Relaxed structures: PdHg

In PdHg, one Hg atom in 16 was replaced by Ga or In. All runs used one cell of 32 atoms, in which the atoms and the lattice relaxed.

PdHg (P4/mmm), relaxed in PBE (Quantum ESPRESSO):
{"group": "P4/mmm", "cell": {"a": 3.094, "c": 3.765}, "sites": [["Hg", "1a", 0, 0, 0], ["Pd", "1d", 0.5, 0.5, 0.5]]}

Ga substituting for Hg in PdHg (P4/mmm), 1 in 16, relaxed in r2SCAN (VASP):
{"group": "I4/mmm", "cell": {"a": 8.675, "c": 14.895}, "sites": [["Ga", "2a", 0, 0, 0], ["Hg", "2b", 0, 0, 0.5], ["Hg", "4c", 0, 0.5, 0], ["Hg", "4d", 0, 0.5, 0.25], ["Hg", "4e", 0, 0, 0.2518], ["Hg", "8f", 0.25, 0.25, 0.25], ["Hg", "8h", 0.2467, 0.2467, 0.5], ["Pd", "16n", 0, 0.2377, 0.1186], ["Pd", "16n", 0, 0.2524, 0.3742]]}

Ga substituting for Hg in PdHg (P4/mmm), 1 in 16, relaxed in PBE (Quantum ESPRESSO):
{"group": "I4/mmm", "cell": {"a": 8.714, "c": 15.055}, "sites": [["Ga", "2a", 0, 0, 0], ["Hg", "2b", 0, 0, 0.5], ["Hg", "4c", 0, 0.5, 0], ["Hg", "4d", 0, 0.5, 0.25], ["Hg", "4e", 0, 0, 0.2516], ["Hg", "8f", 0.25, 0.25, 0.25], ["Hg", "8h", 0.247, 0.247, 0.5], ["Pd", "16n", 0, 0.2387, 0.1191], ["Pd", "16n", 0, 0.2521, 0.3744]]}

In substituting for Hg in PdHg (P4/mmm), 1 in 16, relaxed in r2SCAN (VASP):
{"group": "I4/mmm", "cell": {"a": 8.636, "c": 15.155}, "sites": [["Hg", "2b", 0, 0, 0.5], ["Hg", "4c", 0, 0.5, 0], ["Hg", "4d", 0, 0.5, 0.25], ["Hg", "4e", 0, 0, 0.2511], ["Hg", "8f", 0.25, 0.25, 0.25], ["Hg", "8h", 0.248, 0.248, 0.5], ["In", "2a", 0, 0, 0], ["Pd", "16n", 0, 0.2456, 0.123], ["Pd", "16n", 0, 0.2512, 0.3745]]}

In substituting for Hg in PdHg (P4/mmm), 1 in 16, relaxed in PBE (Quantum ESPRESSO):
{"group": "I4/mmm", "cell": {"a": 8.709, "c": 15.204}, "sites": [["Hg", "2b", 0, 0, 0.5], ["Hg", "4c", 0, 0.5, 0], ["Hg", "4d", 0, 0.5, 0.25], ["Hg", "4e", 0, 0, 0.251], ["Hg", "8f", 0.25, 0.25, 0.25], ["Hg", "8h", 0.2478, 0.2478, 0.5], ["In", "2a", 0, 0, 0], ["Pd", "16n", 0, 0.2459, 0.1231], ["Pd", "16n", 0, 0.251, 0.3745]]}
